Relaxed structures: LaFe2P2

Biaxial strain was applied to LaFe2P2 in the (001) plane. Positive strain is tensile. The atoms and the rest of the lattice relaxed, so that the only stress is the imposed one.

LaFe2P2 (I4/mmm), -1.6% biaxial strain in the (001) plane, relaxed in PBE (VASP):
{"group": "I4/mmm", "cell": {"a": 3.756, "c": 11.163}, "sites": [["Fe", "4d", 0, 0.5, 0.25], ["La", "2a", 0, 0, 0], ["P", "4e", 0, 0, 0.3506]]}

LaFe2P2 (I4/mmm), -0.8% biaxial strain in the (001) plane, relaxed in PBE (VASP):
{"group": "I4/mmm", "cell": {"a": 3.786, "c": 11.04}, "sites": [["Fe", "4d", 0, 0.5, 0.25], ["La", "2a", 0, 0, 0], ["P", "4e", 0, 0, 0.3505]]}

LaFe2P2 (I4/mmm), +0.8% biaxial strain in the (001) plane, relaxed in PBE (VASP):
{"group": "I4/mmm", "cell": {"a": 3.848, "c": 10.794}, "sites": [["Fe", "4d", 0, 0.5, 0.25], ["La", "2a", 0, 0, 0], ["P", "4e", 0, 0, 0.3506]]}

LaFe2P2 (I4/mmm), +1.6% biaxial strain in the (001) plane, relaxed in PBE (VASP):
{"group": "I4/mmm", "cell": {"a": 3.878, "c": 10.671}, "sites": [["Fe", "4d", 0, 0.5, 0.25], ["La", "2a", 0, 0, 0], ["P", "4e", 0, 0, 0.3509]]}

LaFe2P2 (I4/mmm), +1.6% biaxial strain in the (001) plane, other dimensions held, relaxed in PBE (VASP):
{"group": "I4/mmm", "cell": {"a": 3.878, "c": 10.917}, "sites": [["Fe", "4d", 0, 0.5, 0.25], ["La", "2a", 0, 0, 0], ["P", "4e", 0, 0, 0.3492]]}
